Relaxed structures: GaAl4As3Sb2

One point defect at a time was put into GaAl4As3Sb2: Sb-on-Al antisite (site 1 of 4); As-on-Al antisite (site 2 of 4); Al interstitial. The perfect cell has 30 atoms. Its lattice was held, and the atoms relaxed.

A neutral Sb-on-Al antisite (site 1 of 4) in GaAl4As3Sb2 (Cm), 30-atom cell, relaxed in PBE (VASP):
30
Lattice="0 7.2618 0 -6.2889 3.6309 0 2.0963 1.2103 17.1453" pbc="T T T"
Sb -2.097 3.63 0.192
As -6.008 5.892 0.81
As -2.094 6.375 0.81
As -4.472 9.521 0.816
Ga 0.044 2.396 3.266
Ga -2.096 6.102 3.266
Ga -4.238 9.656 3.272
Sb -4.16 4.823 4.253
Sb -0.035 4.821 4.257
Sb -2.096 8.509 4.253
Al -4.179 4.835 6.938
Al -0.012 4.835 6.942
Al -2.095 8.487 6.938
As -2.096 3.631 7.724
As -4.19 7.262 7.684
As 0.002 7.264 7.684
Al -2.101 3.628 10.199
Al -4.191 7.259 10.167
Al -0.002 7.264 10.167
Sb 0.004 2.421 11.19
Sb -2.094 6.054 11.19
Sb -4.205 9.675 11.19
Al 0.002 2.401 13.871
Al -2.112 6.063 13.871
Al -4.18 9.69 13.871
As -4.191 4.84 14.629
As -0.001 4.84 14.595
As -2.096 8.474 14.629
Al -4.19 4.841 17.109
Al -2.095 8.474 17.109

A neutral As-on-Al antisite (site 2 of 4) in GaAl4As3Sb2 (Cm), 30-atom cell, relaxed in PBE (VASP):
30
Lattice="0 7.2618 0 -6.2889 3.6309 0 2.0963 1.2103 17.1453" pbc="T T T"
Al -0.003 7.26 0.002
As 0 2.419 0.757
As -2.102 6.048 0.754
As -4.194 9.683 0.757
Ga -0.016 2.432 3.245
Ga -2.078 6.062 3.243
Ga -4.191 9.663 3.245
Sb -4.19 4.843 4.212
Sb 0.001 4.843 4.252
Sb -2.095 8.472 4.252
Al 0.002 4.843 6.934
Al -2.094 8.473 6.934
As -4.192 4.841 6.982
As -1.958 3.555 7.728
As -0.137 7.183 7.732
As -4.19 7.419 7.728
Al -2.082 3.622 10.196
Al -4.193 7.279 10.196
Al -0.02 7.251 10.2
Sb 0.009 2.414 11.206
Sb -2.111 6.043 11.212
Sb -4.194 9.694 11.206
Al 0.006 2.419 13.89
Al -2.1 6.05 13.893
Al -4.191 9.688 13.89
As -4.192 4.842 14.665
As 0.003 4.842 14.652
As -2.094 8.475 14.652
Al -0.001 4.839 17.14
Al -2.099 8.473 17.14

A neutral Al interstitial in GaAl4As3Sb2 (Cm), 30-atom cell, spin-polarized, relaxed in PBE (VASP):
31
Lattice="0 7.2618 0 -6.2889 3.6309 0 2.0963 1.2103 17.1453" pbc="T T T"
Al -2.105 3.626 0.059
Al -4.189 7.268 0.057
Al 0.007 7.262 0.057
As 0.002 2.425 0.758
As -2.092 6.051 0.758
As -4.191 9.684 0.788
Ga -0.007 2.419 3.244
Ga -2.101 6.046 3.244
Ga -4.193 9.683 3.265
Sb -4.202 4.844 4.235
Sb -0.001 4.84 4.227
Sb -2.098 8.463 4.235
Al -4.204 4.849 6.905
Al 0.008 4.846 6.893
Al -2.096 8.458 6.905
As -2.092 3.634 7.6
As -4.196 7.263 7.657
As -0.001 7.258 7.657
Al -2.079 3.641 10.052
Al -4.175 7.262 10.127
Al 0.009 7.277 10.127
Sb 0.038 2.417 11.226
Sb -2.081 6.086 11.226
Sb -4.201 9.678 11.208
Al -2.08 3.64 12.872
Al 0.075 2.362 13.997
Al -2.11 6.146 13.997
Al -4.3 9.62 13.955
As -4.169 4.801 14.698
As -0.043 4.817 14.705
As -2.12 8.512 14.698
